Relaxed structures: AgCd2AlO4

In AgCd2AlO4, one Cd atom in 8 was replaced by Zn or Bi. All runs used one cell of 32 atoms, in which the atoms and the lattice relaxed.

AgCd2AlO4 (I-42m), relaxed in PBEsol:
{"group": "I-42m", "cell": {"a": 5.055, "c": 8.887}, "sites": [["Ag", "2a", 0, 0, 0], ["Al", "2b", 0, 0, 0.5], ["Cd", "4d", 0, 0.5, 0.25], ["O", "8i", 0.2037, 0.2037, 0.3859]]}

AgCd2AlO4 (I-42m), relaxed in r2SCAN+D3(BJ)+SOC:
{"group": "I-42m", "cell": {"a": 5.111, "c": 8.662}, "sites": [["Ag", "2a", 0, 0, 0], ["Al", "2b", 0, 0, 0.5], ["Cd", "4d", 0, 0.5, 0.25], ["O", "8i", 0.2016, 0.2016, 0.3855]]}

AgCd2AlO4 (I-42m), relaxed in HISS+SOC:
{"group": "I-42m", "cell": {"a": 5.077, "c": 8.795}, "sites": [["Ag", "2a", 0, 0, 0], ["Al", "2b", 0, 0, 0.5], ["Cd", "4d", 0, 0.5, 0.25], ["O", "8i", 0.2003, 0.2003, 0.3844]]}

Zn substituting for Cd in AgCd2AlO4 (I-42m), 1 in 8, relaxed in r2SCAN:
{"group": "I-4", "cell": {"a": 7.191, "c": 17.298}, "sites": [["Ag", "8g", 0.2441, 0.2441, 0.6229], ["Al", "8g", 0.2412, 0.7535, 0.6222], ["Cd", "2a", 0, 0, 0], ["Cd", "2c", 0, 0.5, 0.25], ["Cd", "2d", 0, 0.5, 0.75], ["Cd", "4e", 0, 0, 0.2414], ["Cd", "4f", 0, 0.5, 0.0052], ["O", "8g", 0.0464, 0.2545, 0.9326], ["O", "8g", 0.0485, 0.756, 0.6852], ["O", "8g", 0.0497, 0.7418, 0.1762], ["O", "8g", 0.0509, 0.2284, 0.4396], ["Zn", "2b", 0, 0, 0.5]]}

Zn substituting for Cd in AgCd2AlO4 (I-42m), 1 in 8, relaxed in PBEsol:
{"group": "I-4", "cell": {"a": 7.105, "c": 17.592}, "sites": [["Ag", "8g", 0.2444, 0.7516, 0.3767], ["Al", "8g", 0.2402, 0.7531, 0.6223], ["Cd", "2a", 0, 0, 0], ["Cd", "2c", 0, 0.5, 0.25], ["Cd", "2d", 0, 0.5, 0.75], ["Cd", "4e", 0, 0, 0.2428], ["Cd", "4f", 0, 0.5, 0.0049], ["O", "8g", 0.0434, 0.7553, 0.6841], ["O", "8g", 0.0438, 0.2544, 0.9325], ["O", "8g", 0.0484, 0.2285, 0.439], ["O", "8g", 0.0495, 0.7427, 0.1771], ["Zn", "2b", 0, 0, 0.5]]}

Zn substituting for Cd in AgCd2AlO4 (I-42m), 1 in 8, relaxed in r2SCAN+D3(BJ)+SOC:
{"group": "I-4", "cell": {"a": 7.184, "c": 17.107}, "sites": [["Ag", "8g", 0.2429, 0.2437, 0.6232], ["Al", "8g", 0.2412, 0.7535, 0.6221], ["Cd", "2a", 0, 0, 0], ["Cd", "2c", 0, 0.5, 0.25], ["Cd", "2d", 0, 0.5, 0.75], ["Cd", "4e", 0, 0, 0.2406], ["Cd", "4f", 0, 0.5, 0.0057], ["O", "8g", 0.0456, 0.2547, 0.9324], ["O", "8g", 0.0486, 0.7413, 0.1756], ["O", "8g", 0.0488, 0.7565, 0.6856], ["O", "8g", 0.0507, 0.2284, 0.4398], ["Zn", "2b", 0, 0, 0.5]]}

Zn substituting for Cd in AgCd2AlO4 (I-42m), 1 in 8, relaxed in HSE06:
{"group": "I-4", "cell": {"a": 7.173, "c": 17.523}, "sites": [["Ag", "8g", 0.2445, 0.2447, 0.6228], ["Al", "8g", 0.2423, 0.7535, 0.6225], ["Cd", "2a", 0, 0, 0], ["Cd", "2c", 0, 0.5, 0.25], ["Cd", "2d", 0, 0.5, 0.75], ["Cd", "4e", 0, 0, 0.243], ["Cd", "4f", 0, 0.5, 0.0038], ["O", "8g", 0.0478, 0.2535, 0.9329], ["O", "8g", 0.0492, 0.7549, 0.6849], ["O", "8g", 0.0504, 0.7429, 0.1774], ["O", "8g", 0.051, 0.2301, 0.4392], ["Zn", "2b", 0, 0, 0.5]]}

Zn substituting for Cd in AgCd2AlO4 (I-42m), 1 in 8, relaxed in HISS+SOC:
{"group": "I-4", "cell": {"a": 7.137, "c": 17.407}, "sites": [["Ag", "8g", 0.2442, 0.2448, 0.6224], ["Al", "8g", 0.2423, 0.7536, 0.6225], ["Cd", "2a", 0, 0, 0], ["Cd", "2c", 0, 0.5, 0.25], ["Cd", "2d", 0, 0.5, 0.75], ["Cd", "4e", 0, 0, 0.2429], ["Cd", "4f", 0, 0.5, 0.0037], ["O", "8g", 0.0479, 0.2534, 0.933], ["O", "8g", 0.0492, 0.755, 0.6851], ["O", "8g", 0.0501, 0.7429, 0.1775], ["O", "8g", 0.0508, 0.2302, 0.4393], ["Zn", "2b", 0, 0, 0.5]]}

Bi substituting for Cd in AgCd2AlO4 (I-42m), 1 in 8, relaxed in r2SCAN:
{"group": "I-4", "cell": {"a": 7.266, "c": 17.74}, "sites": [["Ag", "8g", 0.2409, 0.7526, 0.8677], ["Al", "8g", 0.2457, 0.2468, 0.8739], ["Bi", "2b", 0, 0, 0.5], ["Cd", "2a", 0, 0, 0], ["Cd", "2c", 0, 0.5, 0.25], ["Cd", "2d", 0, 0.5, 0.75], ["Cd", "4e", 0, 0, 0.2522], ["Cd", "4f", 0, 0.5, 0.502], ["O", "8g", 0.0482, 0.7517, 0.1829], ["O", "8g", 0.0491, 0.7492, 0.6803], ["O", "8g", 0.0503, 0.2536, 0.4309], ["O", "8g", 0.052, 0.2498, 0.9338]]}

Bi substituting for Cd in AgCd2AlO4 (I-42m), 1 in 8, relaxed in PBEsol:
{"group": "I-4", "cell": {"a": 7.186, "c": 17.96}, "sites": [["Ag", "8g", 0.2429, 0.7492, 0.8673], ["Al", "8g", 0.245, 0.7549, 0.1261], ["Bi", "2b", 0, 0, 0.5], ["Cd", "2a", 0, 0, 0], ["Cd", "2c", 0, 0.5, 0.25], ["Cd", "2d", 0, 0.5, 0.75], ["Cd", "4e", 0, 0, 0.252], ["Cd", "4f", 0, 0.5, 0.5026], ["O", "8g", 0.0431, 0.7516, 0.1823], ["O", "8g", 0.0483, 0.2492, 0.9332], ["O", "8g", 0.0485, 0.2551, 0.4309], ["O", "8g", 0.0489, 0.7493, 0.6806]]}

Bi substituting for Cd in AgCd2AlO4 (I-42m), 1 in 8, relaxed in r2SCAN+D3(BJ)+SOC:
{"group": "I-4", "cell": {"a": 7.251, "c": 17.596}, "sites": [["Ag", "8g", 0.2411, 0.7527, 0.8684], ["Al", "8g", 0.2457, 0.2467, 0.8737], ["Bi", "2b", 0, 0, 0.5], ["Cd", "2a", 0, 0, 0], ["Cd", "2c", 0, 0.5, 0.25], ["Cd", "2d", 0, 0.5, 0.75], ["Cd", "4e", 0, 0, 0.2525], ["Cd", "4f", 0, 0.5, 0.5021], ["O", "8g", 0.0476, 0.752, 0.1831], ["O", "8g", 0.0485, 0.749, 0.6803], ["O", "8g", 0.0491, 0.2547, 0.4303], ["O", "8g", 0.0519, 0.2497, 0.9338]]}
